Relaxed structures: C20H20S2

Hydrostatic pressure was applied to C20H20S2. The atoms and the lattice relaxed at each pressure.

C20H20S2 (P-1), relaxed in HSE06+D3 (VASP):
{"group": "P-1", "cell": {"a": 4.625, "b": 7.362, "c": 12.292, "alpha": 77.59, "beta": 84.17, "gamma": 83.16}, "sites": [["C", "2i", 0.0428, 0.1252, 0.6357], ["C", "2i", 0.0795, 0.692, 0.2229], ["C", "2i", 0.0993, 0.4412, 0.7218], ["C", "2i", 0.1117, 0.8505, 0.265], ["C", "2i", 0.1478, 0.1384, 0.1124], ["C", "2i", 0.2236, 0.2586, 0.5792], ["C", "2i", 0.2536, 0.4191, 0.621], ["C", "2i", 0.3041, 0.9948, 0.202], ["C", "2i", 0.336, 0.2908, 0.0535], ["C", "2i", 0.4456, 0.5349, 0.5464], ["H", "2i", 0.0208, 0.0031, 0.6024], ["H", "2i", 0.054, 0.8007, 0.8491], ["H", "2i", 0.0792, 0.0671, 0.0514], ["H", "2i", 0.1175, 0.5637, 0.7553], ["H", "2i", 0.2023, 0.673, 0.1456], ["H", "2i", 0.2231, 0.3902, 0.9883], ["H", "2i", 0.3817, 0.0671, 0.2606], ["H", "2i", 0.3989, 0.3685, 0.1123], ["H", "2i", 0.463, 0.7684, 0.9859], ["H", "2i", 0.4989, 0.9263, 0.1635], ["S", "2i", 0.4296, 0.2542, 0.4537]]}

C20H20S2 (P-1), relaxed in rVV10 (our DFT code):
{"group": "P-1", "cell": {"a": 4.518, "b": 7.289, "c": 12.271, "alpha": 78.55, "beta": 85.32, "gamma": 82.85}, "sites": [["C", "2i", 0.0352, 0.1227, 0.636], ["C", "2i", 0.0857, 0.686, 0.2223], ["C", "2i", 0.096, 0.4477, 0.7219], ["C", "2i", 0.1202, 0.8487, 0.2643], ["C", "2i", 0.141, 0.1407, 0.1132], ["C", "2i", 0.2185, 0.2562, 0.5795], ["C", "2i", 0.2507, 0.4215, 0.6209], ["C", "2i", 0.313, 0.9937, 0.2005], ["C", "2i", 0.3326, 0.2919, 0.0515], ["C", "2i", 0.4445, 0.5363, 0.5466], ["H", "2i", 0.0119, 0.9972, 0.603], ["H", "2i", 0.0564, 0.0687, 0.0532], ["H", "2i", 0.0588, 0.7943, 0.8453], ["H", "2i", 0.1167, 0.5734, 0.7551], ["H", "2i", 0.2087, 0.3938, 0.9882], ["H", "2i", 0.2088, 0.664, 0.1449], ["H", "2i", 0.4021, 0.0668, 0.2588], ["H", "2i", 0.4115, 0.3699, 0.1096], ["H", "2i", 0.4689, 0.7719, 0.991], ["H", "2i", 0.4925, 0.0767, 0.8411], ["S", "2i", 0.4289, 0.2468, 0.4527]]}

C20H20S2 (P-1), at 0.5 GPa, relaxed in HSE06+D3 (VASP):
{"group": "P-1", "cell": {"a": 4.509, "b": 7.647, "c": 11.394, "alpha": 79.37, "beta": 87.69, "gamma": 86.78}, "sites": [["C", "2i", 0.0371, 0.1309, 0.6375], ["C", "2i", 0.0705, 0.6947, 0.2095], ["C", "2i", 0.1108, 0.4364, 0.7342], ["C", "2i", 0.1112, 0.848, 0.2566], ["C", "2i", 0.129, 0.1484, 0.1224], ["C", "2i", 0.2188, 0.2626, 0.5795], ["C", "2i", 0.2576, 0.4177, 0.6268], ["C", "2i", 0.3058, 0.9903, 0.1928], ["C", "2i", 0.3217, 0.3021, 0.0718], ["C", "2i", 0.4497, 0.5326, 0.5499], ["H", "2i", 0.01, 0.012, 0.6007], ["H", "2i", 0.0151, 0.105, 0.0507], ["H", "2i", 0.0468, 0.8083, 0.8187], ["H", "2i", 0.1362, 0.5543, 0.7719], ["H", "2i", 0.1889, 0.6778, 0.1275], ["H", "2i", 0.1959, 0.4111, 0.0169], ["H", "2i", 0.42, 0.3554, 0.1431], ["H", "2i", 0.438, 0.0374, 0.2579], ["H", "2i", 0.465, 0.9342, 0.133], ["H", "2i", 0.497, 0.7403, 0.9846], ["S", "2i", 0.4169, 0.2624, 0.4459]]}

C20H20S2 (P-1), at 0.5 GPa, relaxed in rVV10 (our DFT code) (doubtful: it relaxed to a cell whose proportions differ from the given one's by over 8%):
{"group": "P-1", "cell": {"a": 4.511, "b": 7.243, "c": 11.94, "alpha": 78.2, "beta": 86.6, "gamma": 82.64}, "sites": [["C", "2i", 0.0363, 0.1211, 0.6362], ["C", "2i", 0.0784, 0.689, 0.218], ["C", "2i", 0.1036, 0.4448, 0.7262], ["C", "2i", 0.1167, 0.8507, 0.2622], ["C", "2i", 0.143, 0.1487, 0.1093], ["C", "2i", 0.2196, 0.2549, 0.5795], ["C", "2i", 0.2545, 0.4197, 0.623], ["C", "2i", 0.3125, 0.9948, 0.1989], ["C", "2i", 0.3377, 0.301, 0.0516], ["C", "2i", 0.4464, 0.5357, 0.5479], ["H", "2i", 0.011, 0.9958, 0.6018], ["H", "2i", 0.0574, 0.7871, 0.8492], ["H", "2i", 0.0594, 0.0821, 0.0443], ["H", "2i", 0.1273, 0.57, 0.7609], ["H", "2i", 0.1992, 0.6678, 0.139], ["H", "2i", 0.2173, 0.4089, 0.9863], ["H", "2i", 0.4059, 0.0641, 0.2604], ["H", "2i", 0.4162, 0.3734, 0.1148], ["H", "2i", 0.4634, 0.7626, 0.9907], ["H", "2i", 0.4957, 0.0774, 0.8431], ["S", "2i", 0.4264, 0.2471, 0.4502]]}

C20H20S2 (P-1), at 0.5 GPa, relaxed in r2SCAN+D3(BJ) (our DFT code):
{"group": "P-1", "cell": {"a": 4.455, "b": 7.633, "c": 11.223, "alpha": 79.31, "beta": 88.63, "gamma": 86.45}, "sites": [["C", "2i", 0.0328, 0.1308, 0.6371], ["C", "2i", 0.0759, 0.6936, 0.208], ["C", "2i", 0.1074, 0.4374, 0.7358], ["C", "2i", 0.1168, 0.8471, 0.2561], ["C", "2i", 0.1273, 0.1502, 0.1219], ["C", "2i", 0.2157, 0.2622, 0.5793], ["C", "2i", 0.2552, 0.4181, 0.6275], ["C", "2i", 0.3111, 0.9899, 0.1922], ["C", "2i", 0.3211, 0.3051, 0.0736], ["C", "2i", 0.4485, 0.5324, 0.5506], ["H", "2i", 0.0063, 0.0114, 0.6], ["H", "2i", 0.0122, 0.1094, 0.0474], ["H", "2i", 0.05, 0.8089, 0.8182], ["H", "2i", 0.1333, 0.5555, 0.7741], ["H", "2i", 0.1945, 0.4152, 0.0171], ["H", "2i", 0.1956, 0.6763, 0.1255], ["H", "2i", 0.417, 0.3565, 0.148], ["H", "2i", 0.4465, 0.0362, 0.2588], ["H", "2i", 0.4699, 0.9349, 0.1309], ["H", "2i", 0.4933, 0.7373, 0.9815], ["S", "2i", 0.4167, 0.2614, 0.4437]]}

C20H20S2 (P-1), at 1 GPa, relaxed in HSE06+D3 (VASP):
{"group": "P-1", "cell": {"a": 4.451, "b": 7.596, "c": 11.24, "alpha": 79.88, "beta": 88.28, "gamma": 86.75}, "sites": [["C", "2i", 0.0352, 0.1295, 0.6378], ["C", "2i", 0.073, 0.6931, 0.2075], ["C", "2i", 0.1097, 0.4381, 0.7361], ["C", "2i", 0.1139, 0.8479, 0.2554], ["C", "2i", 0.1287, 0.1497, 0.1216], ["C", "2i", 0.2176, 0.2616, 0.5796], ["C", "2i", 0.2568, 0.4182, 0.6277], ["C", "2i", 0.3095, 0.9904, 0.1913], ["C", "2i", 0.3233, 0.3037, 0.0713], ["C", "2i", 0.4496, 0.5332, 0.5504], ["H", "2i", 0.0084, 0.0092, 0.6007], ["H", "2i", 0.0104, 0.1068, 0.0487], ["H", "2i", 0.0469, 0.8069, 0.8181], ["H", "2i", 0.1356, 0.5573, 0.7744], ["H", "2i", 0.1924, 0.6751, 0.125], ["H", "2i", 0.1954, 0.4135, 0.0163], ["H", "2i", 0.4252, 0.3569, 0.1439], ["H", "2i", 0.4461, 0.0372, 0.2573], ["H", "2i", 0.4683, 0.9337, 0.1302], ["H", "2i", 0.4952, 0.7396, 0.986], ["S", "2i", 0.4163, 0.2604, 0.4446]]}

C20H20S2 (P-1), at 1 GPa, relaxed in rVV10 (our DFT code):
{"group": "P-1", "cell": {"a": 4.411, "b": 7.554, "c": 11.156, "alpha": 80.2, "beta": 89.21, "gamma": 86.18}, "sites": [["C", "2i", 0.0292, 0.1279, 0.6369], ["C", "2i", 0.0781, 0.6906, 0.2063], ["C", "2i", 0.107, 0.4409, 0.7373], ["C", "2i", 0.1209, 0.8472, 0.2552], ["C", "2i", 0.1303, 0.1517, 0.1193], ["C", "2i", 0.2132, 0.26, 0.5789], ["C", "2i", 0.2543, 0.419, 0.628], ["C", "2i", 0.3174, 0.9899, 0.1909], ["C", "2i", 0.3266, 0.3071, 0.0704], ["C", "2i", 0.4485, 0.5335, 0.5512], ["H", "2i", 0.0029, 0.0055, 0.5995], ["H", "2i", 0.0114, 0.1088, 0.044], ["H", "2i", 0.0489, 0.8042, 0.8206], ["H", "2i", 0.1354, 0.5613, 0.7763], ["H", "2i", 0.1963, 0.4188, 0.0137], ["H", "2i", 0.1978, 0.6713, 0.1231], ["H", "2i", 0.4282, 0.3603, 0.1453], ["H", "2i", 0.4568, 0.0384, 0.258], ["H", "2i", 0.4778, 0.9316, 0.1294], ["H", "2i", 0.4876, 0.738, 0.986], ["S", "2i", 0.4154, 0.2566, 0.4417]]}

C20H20S2 (P-1), at 1 GPa, relaxed in r2SCAN+D3(BJ) (our DFT code):
{"group": "P-1", "cell": {"a": 4.412, "b": 7.591, "c": 11.044, "alpha": 79.69, "beta": 89.17, "gamma": 86.41}, "sites": [["C", "2i", 0.0299, 0.1301, 0.6372], ["C", "2i", 0.0801, 0.6917, 0.2059], ["C", "2i", 0.1047, 0.4392, 0.7378], ["C", "2i", 0.121, 0.8464, 0.2549], ["C", "2i", 0.1294, 0.1511, 0.1211], ["C", "2i", 0.2138, 0.2617, 0.5792], ["C", "2i", 0.2535, 0.4188, 0.6284], ["C", "2i", 0.3164, 0.9893, 0.1907], ["C", "2i", 0.324, 0.307, 0.0744], ["C", "2i", 0.4482, 0.533, 0.5513], ["H", "2i", 0.0041, 0.0095, 0.5998], ["H", "2i", 0.0118, 0.1117, 0.0446], ["H", "2i", 0.0484, 0.8092, 0.8174], ["H", "2i", 0.1307, 0.5583, 0.7768], ["H", "2i", 0.1962, 0.4181, 0.0174], ["H", "2i", 0.2013, 0.6733, 0.1229], ["H", "2i", 0.4204, 0.3576, 0.1509], ["H", "2i", 0.4561, 0.0347, 0.2584], ["H", "2i", 0.474, 0.9342, 0.1277], ["H", "2i", 0.4886, 0.7351, 0.9814], ["S", "2i", 0.416, 0.2599, 0.4422]]}

C20H20S2 (P-1), at 2 GPa, relaxed in HSE06+D3 (VASP):
{"group": "P-1", "cell": {"a": 4.36, "b": 7.527, "c": 10.996, "alpha": 80.48, "beta": 89.12, "gamma": 86.61}, "sites": [["C", "2i", 0.0306, 0.1278, 0.638], ["C", "2i", 0.0793, 0.6912, 0.2045], ["C", "2i", 0.106, 0.4402, 0.7391], ["C", "2i", 0.1205, 0.8478, 0.2537], ["C", "2i", 0.1287, 0.1516, 0.1201], ["C", "2i", 0.2146, 0.2605, 0.5794], ["C", "2i", 0.2545, 0.4188, 0.6292], ["C", "2i", 0.3171, 0.9907, 0.1888], ["C", "2i", 0.3247, 0.3072, 0.0717], ["C", "2i", 0.4493, 0.534, 0.5514], ["H", "2i", 0.0054, 0.0054, 0.6004], ["H", "2i", 0.0057, 0.1103, 0.0445], ["H", "2i", 0.0486, 0.8068, 0.8174], ["H", "2i", 0.1329, 0.5606, 0.7785], ["H", "2i", 0.1948, 0.4172, 0.0144], ["H", "2i", 0.2013, 0.6719, 0.1211], ["H", "2i", 0.4246, 0.3614, 0.1471], ["H", "2i", 0.4611, 0.0371, 0.2561], ["H", "2i", 0.4749, 0.9337, 0.1252], ["H", "2i", 0.4876, 0.7367, 0.9848], ["S", "2i", 0.4151, 0.2582, 0.4423]]}

C20H20S2 (P-1), at 2 GPa, relaxed in rVV10 (our DFT code):
{"group": "P-1", "cell": {"a": 4.326, "b": 7.533, "c": 10.909, "alpha": 99.06, "beta": 90.05, "gamma": 93.47}, "sites": [["C", "2i", 0.0243, 0.8729, 0.6373], ["C", "2i", 0.0846, 0.3113, 0.2032], ["C", "2i", 0.1028, 0.5572, 0.7403], ["C", "2i", 0.1274, 0.1533, 0.2531], ["C", "2i", 0.1295, 0.8477, 0.1192], ["C", "2i", 0.2098, 0.7405, 0.5788], ["C", "2i", 0.2515, 0.5803, 0.6293], ["C", "2i", 0.3244, 0.0102, 0.1878], ["C", "2i", 0.3267, 0.6905, 0.0724], ["C", "2i", 0.448, 0.4659, 0.5521], ["H", "2i", 0.0007, 0.0032, 0.4006], ["H", "2i", 0.0035, 0.8882, 0.0415], ["H", "2i", 0.0489, 0.1929, 0.8172], ["H", "2i", 0.1316, 0.4358, 0.7803], ["H", "2i", 0.1933, 0.5795, 0.0149], ["H", "2i", 0.2066, 0.3317, 0.119], ["H", "2i", 0.4287, 0.6372, 0.1504], ["H", "2i", 0.4741, 0.9633, 0.2559], ["H", "2i", 0.4806, 0.0674, 0.1224], ["H", "2i", 0.4832, 0.2661, 0.9845], ["S", "2i", 0.4132, 0.7445, 0.4392]]}

C20H20S2 (P-1), at 2 GPa, relaxed in r2SCAN+D3(BJ) (our DFT code):
{"group": "P-1", "cell": {"a": 4.323, "b": 7.519, "c": 10.851, "alpha": 80.38, "beta": 89.88, "gamma": 86.36}, "sites": [["C", "2i", 0.0249, 0.1285, 0.6375], ["C", "2i", 0.0846, 0.6896, 0.2031], ["C", "2i", 0.1026, 0.4415, 0.7405], ["C", "2i", 0.1269, 0.8462, 0.2531], ["C", "2i", 0.1293, 0.152, 0.1193], ["C", "2i", 0.2106, 0.2606, 0.5791], ["C", "2i", 0.2518, 0.4195, 0.6297], ["C", "2i", 0.3235, 0.9894, 0.1882], ["C", "2i", 0.3255, 0.3093, 0.0738], ["C", "2i", 0.4483, 0.5338, 0.5521], ["H", "2i", 0.0008, 0.9941, 0.4003], ["H", "2i", 0.0074, 0.1129, 0.0409], ["H", "2i", 0.0504, 0.8092, 0.8176], ["H", "2i", 0.13, 0.562, 0.7804], ["H", "2i", 0.195, 0.4206, 0.0154], ["H", "2i", 0.2071, 0.6698, 0.1192], ["H", "2i", 0.4225, 0.3612, 0.1524], ["H", "2i", 0.4694, 0.0355, 0.2567], ["H", "2i", 0.4809, 0.9334, 0.1234], ["H", "2i", 0.4826, 0.7335, 0.9817], ["S", "2i", 0.4137, 0.2576, 0.4402]]}
